Relaxed structures: Zr2O

In Zr2O, every Zr atom was replaced by Ti or Hf. Each began in the structure of Zr2O, and the atoms and the lattice relaxed within its symmetry.

Hf2O (P42/mnm), unstable to distortion according to a learned potential, relaxed in r2SCAN:
{"group": "P4_2/mnm", "cell": {"a": 5.328, "c": 3.259}, "sites": [["Hf", "4f", 0.2115, 0.7885, 0.5], ["O", "2a", 0, 0, 0]]}

Ti2O (P42/mnm), held on the lattice of Zr2O, relaxed in r2SCAN:
{"group": "P4_2/mnm", "cell": {"a": 5.405, "c": 3.293}, "sites": [["O", "2a", 0, 0, 0], ["Ti", "4f", 0.2239, 0.7761, 0.5]]}
